Hexagonal Sm3Co7C2 from first principles

The starting structure is that of Gd3Ni7B2 (Cmcm), with Gd replaced by Sm, Ni replaced by Co, and B replaced by C.

Method
VASP relaxed the atoms and the lattice in PBE, with PBE PAW potentials (C, Co, Sm_3), a 520 eV cutoff, Gaussian smearing of 0.1 eV and 6×6×2 k-points along the computed cell's own vectors. The spins are collinear and spin–orbit coupling is left out, so no moment has an orbital part. An atom's moment is the part within a sphere round it, so the atoms' moments needn't add up to the cell's. In a test, a search of spin orders like the one below ended with antiparallel spins for three in four known antiferromagnets, and with parallel ones for seven in eight ferromagnets.

Computing times, on virtual CPUs of a shared Intel Xeon server
Method | k-points | Work | Runs | Total CPU time
PBE (VASP) | 6×6×2 | 1 cell of 24 atoms, relaxed | 4 | 3.7 h
A total includes any relaxation, mostly from another method's geometry, and further runs for band edges, spin states, other properties or references, whose cells and meshes can differ.

The 4f electrons of Sm are frozen in the core, as in Sm³⁺, so no computed moment includes theirs. By Hund's rules the free ion has 0.71 μB, from spin and orbit together, and a crystal's field can lower that. The PBE formation energy is against the pure elements, each relaxed by the same method, and has no fitted corrections. In a test on known compounds, such values lay typically 0.05 eV per atom from measured enthalpies, and over 0.18 in one case of ten. It doesn't show whether the crystal is stable against other compounds.

Structure
The crystal is hexagonal (P63/mmc). Its 24-atom cell in POSCAR format:
Sm3Co7C2
1.0
2.5515 -4.4194 0
2.5515 4.4194 0
0 0 14.0118
C Co Sm
4 14 6
Direct
0.6667 0.3333 0.25
0.3333 0.6667 0.75
0 0 0.25
0 0 0.75
0.3272 0.1636 0.3435
0.8364 0.1636 0.3435
0.8364 0.6728 0.3435
0.6728 0.8364 0.6565
0.1636 0.8364 0.6565
0.1636 0.3272 0.6565
0.6728 0.8364 0.8435
0.1636 0.8364 0.8435
0.1636 0.3272 0.8435
0.3272 0.1636 0.1565
0.8364 0.1636 0.1565
0.8364 0.6728 0.1565
0 0 0.5
0 0 0
0.6667 0.3333 0.9682
0.3333 0.6667 0.0318
0.3333 0.6667 0.4682
0.6667 0.3333 0.5318
0.6667 0.3333 0.75
0.3333 0.6667 0.25

Spin moments in μB, without the 4f electrons of Sm, in the same order of atoms:
PBE: 0.00 0.00 0.00 0.00 0.02 0.02 0.02 0.02 0.02 0.02 0.02 0.02 0.02 0.02 0.02 0.02 0.11 0.11 −0.01 −0.01 −0.01 −0.01 0.00 0.00

Results
Property | Method and value
Net spin moment of the 24-atom cell, without the 4f electrons of Sm | PBE gives 0.36 μB
Formation energy | PBE gives −0.149 eV/atom
Volume | PBE gives 13.17 Å³ per atom

In PBE the state given has parallel spins, and no gap or one of under 0.1 eV. Its spins started with sizes of 2.5 μB on Co. The crystal was first relaxed from a start with parallel spins, and two other patterns of signs were then tried at that geometry. The first state is the one given. The nearest other had antiparallel spins that cancel, and lay within 1 meV per atom of Co of it, above or below. So small a difference leaves the true order open. The relaxation kept the symmetry of the atoms and their starting spins. Any distortions of under 0.02 Å were then averaged out. The crystal started in the space group Cmcm and ended in P63/mmc.